Relaxed structures: CdS

In CdS, every S atom was replaced by Se or Te. Each began in the structure of CdS, and the atoms and the lattice relaxed within its symmetry.

CdSe (F-43m), held on the lattice of CdS, relaxed in PBEsol (VASP):
{"group": "F-43m", "cell": {"a": 5.833}, "sites": [["Cd", "4a", 0, 0, 0], ["Se", "4c", 0.25, 0.25, 0.25]]}
